Crystal record: BeSiCTe (R3m)

The starting structure is that of GaAs (F-43m), with As replaced by equal parts of C and Te and Ga replaced by equal parts of Be and Si in one ordered arrangement.

We optimised the atoms and lattice with plane-wave PBE+D3(BJ) in GPAW, keeping the symmetry.

Computing times, on virtual CPUs of a shared server
Method | k-points | One run
PBE+D3(BJ) (GPAW) | 13×13×13 | 2.1 min on 4 CPUs
r2SCAN+D3(BJ) (GPAW) | 13×13×13 | 8.5 min on 4 CPUs
One run is the wall time to compute the 4-atom cell from scratch, at fixed geometry with those k-points, plus any analysis of its bands, orbitals and charges, which differs between methods.

The density of states is a broadened average over interpolated bands, and can be 20% or more from the value at the Fermi level itself. The formation energy's elemental references include diamond-cubic C. The Fermi velocity is from interpolated bands, which at times puts it 10 to 20% too low.

data_BeSiCTe
_symmetry_space_group_name_H-M 'R3m'
_symmetry_Int_Tables_number 160
_cell_length_a 3.43
_cell_length_b 3.43
_cell_length_c 18.828
_cell_angle_alpha 90
_cell_angle_beta 90
_cell_angle_gamma 120
loop_
_atom_site_label
_atom_site_fract_x
_atom_site_fract_y
_atom_site_fract_z
Be1 0 0 0.4674
C1 0 0 0.1301
Si1 0 0 0.0366
Te1 0 0 0.6159

Property | PBE+D3(BJ)
Formation energy (eV/atom) | 0.597
Volume per atom (Å³) | 15.99
Density of states at E_F (states/eV per atom) | 0.19
Mean Fermi velocity (10⁵ m/s) | 6.0

It has no band gap in PBE+D3(BJ).

In PBE+D3(BJ) it is unstable against its elements.